Relaxed structures: TiBi2S6

Biaxial strain was applied to TiBi2S6 in the (001) plane. Positive strain is tensile. The atoms and the rest of the lattice relaxed, so that the only stress is the imposed one.

TiBi2S6 (Fdd2), -1.5% biaxial strain in the (001) plane, relaxed in PBE (ABINIT):
{"group": "Fdd2", "cell": {"a": 7.261, "b": 16.733, "c": 20.678}, "sites": [["Bi", "16b", 0.0454, 0.2747, 0.8362], ["S", "16b", 0.0043, 0.268, 0.2105], ["S", "16b", 0.007, 0.3374, 0.6595], ["S", "16b", 0.1207, 0.1641, 0.5531], ["Ti", "8a", 0, 0, 0.3791]]}

TiBi2S6 (Fdd2), -0.75% biaxial strain in the (001) plane, relaxed in PBE (ABINIT):
{"group": "Fdd2", "cell": {"a": 7.316, "b": 16.861, "c": 20.636}, "sites": [["Bi", "16b", 0.0479, 0.2763, 0.8362], ["S", "16b", 0.0032, 0.2662, 0.2104], ["S", "16b", 0.0112, 0.3382, 0.6591], ["S", "16b", 0.1172, 0.1647, 0.5536], ["Ti", "8a", 0, 0, 0.379]]}

TiBi2S6 (Fdd2), +0.75% biaxial strain in the (001) plane, relaxed in PBE (ABINIT):
{"group": "Fdd2", "cell": {"a": 7.427, "b": 17.116, "c": 20.517}, "sites": [["Bi", "16b", 0.052, 0.2785, 0.8366], ["S", "16b", 0.0006, 0.2641, 0.2105], ["S", "16b", 0.0168, 0.3382, 0.6582], ["S", "16b", 0.1143, 0.1651, 0.5542], ["Ti", "8a", 0, 0, 0.3786]]}

TiBi2S6 (Fdd2), +1.5% biaxial strain in the (001) plane, relaxed in PBE (ABINIT) (doubtful):
{"group": "Fdd2", "cell": {"a": 7.482, "b": 17.243, "c": 20.461}, "sites": [["Bi", "16b", 0.054, 0.2796, 0.8367], ["S", "16b", 0.0009, 0.237, 0.7105], ["S", "16b", 0.0197, 0.3383, 0.6578], ["S", "16b", 0.1127, 0.1653, 0.5545], ["Ti", "8a", 0, 0, 0.3785]]}

TiBi2S6 (Fdd2), +1.5% biaxial strain in the (001) plane, other dimensions held, relaxed in PBE (ABINIT):
{"group": "Fdd2", "cell": {"a": 7.482, "b": 17.243, "c": 20.565}, "sites": [["Bi", "16b", 0.0541, 0.2796, 0.8361], ["S", "16b", 0.0009, 0.2375, 0.7104], ["S", "16b", 0.021, 0.3388, 0.6581], ["S", "16b", 0.1123, 0.1656, 0.5549], ["Ti", "8a", 0, 0, 0.3787]]}
